Relaxed structures: Ti3AlN

A uniaxial stress strained Ti3AlN along [110]. Positive strain is tensile. Indices refer to the conventional cell of the ordered crystal (Pm-3m). The atoms and the rest of the lattice relaxed, so that the only stress is the imposed one.

Ti3AlN (Pm-3m), unstable to distortion according to a learned potential, relaxed in LDA (SIESTA):
{"group": "Pm-3m", "cell": {"a": 4.06}, "sites": [["Al", "1a", 0, 0, 0], ["N", "1b", 0.5, 0.5, 0.5], ["Ti", "3c", 0, 0.5, 0.5]]}

Ti3AlN (Pm-3m), +1% uniaxial strain along [110], relaxed in PBEsol (Quantum ESPRESSO):
{"group": "Cmmm", "cell": {"a": 5.764, "b": 5.836, "c": 4.064}, "sites": [["Al", "2a", 0, 0, 0], ["N", "2c", 0, 0.5, 0.5], ["Ti", "2b", 0, 0.5, 0], ["Ti", "4f", 0.25, 0.25, 0.5]]}

Ti3AlN (Pm-3m), +2% uniaxial strain along [110], relaxed in PBEsol (Quantum ESPRESSO):
{"group": "Cmmm", "cell": {"a": 5.741, "b": 5.894, "c": 4.048}, "sites": [["Al", "2a", 0, 0, 0], ["N", "2c", 0, 0.5, 0.5], ["Ti", "2b", 0, 0.5, 0], ["Ti", "4f", 0.25, 0.25, 0.5]]}

Ti3AlN (Pm-3m), +2% uniaxial strain along [110], relaxed in LDA (SIESTA):
{"group": "Cmmm", "cell": {"a": 5.705, "b": 5.856, "c": 4.023}, "sites": [["Al", "2a", 0, 0, 0], ["N", "2c", 0, 0.5, 0.5], ["Ti", "2b", 0, 0.5, 0], ["Ti", "4f", 0.25, 0.25, 0.5]]}

Ti3AlN (Pm-3m), +3% uniaxial strain along [110], relaxed in PBEsol (Quantum ESPRESSO):
{"group": "Cmmm", "cell": {"a": 5.723, "b": 5.951, "c": 4.035}, "sites": [["Al", "2a", 0, 0, 0], ["N", "2c", 0, 0.5, 0.5], ["Ti", "2b", 0, 0.5, 0], ["Ti", "4f", 0.25, 0.25, 0.5]]}

Ti3AlN (Pm-3m), +3% uniaxial strain along [110], relaxed in r2SCAN (VASP):
{"group": "Cmmm", "cell": {"a": 5.778, "b": 5.996, "c": 4.05}, "sites": [["Al", "2a", 0, 0, 0], ["N", "2c", 0, 0.5, 0.5], ["Ti", "2b", 0, 0.5, 0], ["Ti", "4f", 0.25, 0.25, 0.5]]}

Ti3AlN (Pm-3m), +3% uniaxial strain along [110], relaxed in LDA (SIESTA):
{"group": "Cmmm", "cell": {"a": 5.684, "b": 5.913, "c": 4.011}, "sites": [["Al", "2a", 0, 0, 0], ["N", "2c", 0, 0.5, 0.5], ["Ti", "2b", 0, 0.5, 0], ["Ti", "4f", 0.25, 0.25, 0.5]]}

Ti3AlN (Pm-3m), +3% uniaxial strain along [110], other dimensions held, relaxed in PBEsol (Quantum ESPRESSO):
{"group": "Cmmm", "cell": {"a": 5.778, "b": 5.951, "c": 4.086}, "sites": [["Al", "2a", 0, 0, 0], ["N", "2c", 0, 0.5, 0.5], ["Ti", "2b", 0, 0.5, 0], ["Ti", "4f", 0.25, 0.25, 0.5]]}

Ti3AlN (Pm-3m), +3% uniaxial strain along [110], other dimensions held, relaxed in LDA (SIESTA):
{"group": "Cmmm", "cell": {"a": 5.741, "b": 5.913, "c": 4.06}, "sites": [["Al", "2a", 0, 0, 0], ["N", "2c", 0, 0.5, 0.5], ["Ti", "2b", 0, 0.5, 0], ["Ti", "4f", 0.25, 0.25, 0.5]]}
